Relaxed structures: GaAlNP

One point defect at a time was put into GaAlNP: P-on-N antisite; Al vacancy; Ga-on-P antisite. The perfect cell has 32 atoms. Its lattice was held, and the atoms relaxed.

A neutral P-on-N antisite in GaAlNP (Pmm2), 32-atom cell, relaxed in PBEsol (VASP):
{"group": "Fmm2", "cell": {"a": 13.95, "b": 14.121, "c": 9.792}, "sites": [["Al", "8d", 0.1195, 0, 0.3498], ["Al", "8d", 0.1496, 0, 0.8658], ["Al", "16e", 0.1256, 0.2485, 0.3444], ["Ga", "8c", 0, 0.1203, 0.1447], ["Ga", "8c", 0, 0.1423, 0.6354], ["Ga", "16e", 0.2493, 0.1266, 0.1496], ["N", "4a", 0, 0, 0.2541], ["N", "8b", 0.25, 0.25, 0.2566], ["N", "8c", 0, 0.2423, 0.254], ["N", "8d", 0.2398, 0, 0.2545], ["P", "4a", 0, 0, 0.7585], ["P", "16e", 0.1265, 0.1288, 0.0006], ["P", "16e", 0.1275, 0.1262, 0.4968]]}

A neutral Al vacancy in GaAlNP (Pmm2), 32-atom cell, relaxed in PBEsol (VASP):
{"group": "Fmm2", "cell": {"a": 13.95, "b": 14.121, "c": 9.792}, "sites": [["Al", "4a", 0, 0, 0.4851], ["Al", "8b", 0.25, 0.25, 0.4669], ["Al", "8c", 0, 0.2381, 0.969], ["Al", "8d", 0.2441, 0, 0.4756], ["Ga", "16e", 0.1192, 0.1209, 0.2746], ["Ga", "16e", 0.1279, 0.1184, 0.7768], ["N", "8d", 0.1201, 0, 0.3894], ["N", "8d", 0.1469, 0, 0.8699], ["N", "16e", 0.1227, 0.2497, 0.3803], ["P", "8c", 0, 0.081, 0.1097], ["P", "8c", 0, 0.1352, 0.6289], ["P", "16e", 0.2463, 0.1279, 0.1242]]}
